Tetragonal V4MnRu from first principles

This crystal was derived from V4WRu (P4/mmm) by replacing W by Mn.

Method
We optimised the atoms and lattice with plane-wave r2SCAN in VASP, keeping the symmetry. We then ran RPA@r2SCAN (VASP) on the result. For comparison we relaxed it with PBEsol (VASP) and the machine-learned potential MACE-MPA-0.

Computing times, on virtual CPUs of a shared Intel Xeon server
Method | k-points | One run
r2SCAN (VASP) | 13×13×5 | not given
r2SCAN (GPAW) | 13×13×5 | 83 s on 8 CPUs
PBEsol (VASP) | 13×13×5 | not given
MS0 (VASP) | 13×13×5 | not given
SCAN (VASP) | 13×13×5 | not given
RPA@r2SCAN (VASP) | n/a | not given
MACE-MPA-0 | n/a | under 1 s on 1 CPU
One run is the wall time to compute the 6-atom cell from scratch, at fixed geometry with those k-points, plus any analysis of its bands, orbitals and charges, which differs between methods. The RPA's time for a cell covers about twenty starts of its program, on the primitive cell and several k-meshes, which count as one run.

The properties listed below are for a state with no moment on Mn. The formation energy's elemental references include antiferromagnetic fcc Mn. The RPA's numerical error is about 5 meV per atom in a crystal with a clear gap and 15 in one without, or at times three times that, so it doesn't resolve smaller differences. Its formation energies count from magnetic elements whose own energies can be 0.1 to 0.2 eV per atom off. The density of states is a broadened average over interpolated bands, and can be 20% or more from the value at the Fermi level itself.

Properties
Method | Formation energy (eV/atom) | Volume per atom (Å³) | Bulk modulus (GPa) | Density of states at E_F (states/eV per atom)
r2SCAN | −0.259 | 12.72 | n/a | 0.57
PBEsol | −0.288 | 12.45 | n/a | 0.64
RPA@r2SCAN | −0.307 | n/a | n/a | n/a
MACE-MPA-0 | −0.289 | 13.04 | 252 | n/a

It has no band gap in r2SCAN, and the states at the Fermi level are mainly V d.

Stability
At 0 K, MACE-MPA-0 finds no imaginary vibration in a supercell of 24 atoms.

Structure
The crystal is tetragonal (P4/mmm). Its primitive cell in POSCAR format:
V4MnRu
1.0
2.9228 0 0
0 2.9228 0
0 0 8.9353
V Ru Mn
4 1 1
Direct
0 0 0.3281
0 0 0.6719
0.5 0.5 0.1577
0.5 0.5 0.8423
0.5 0.5 0.5
0 0 0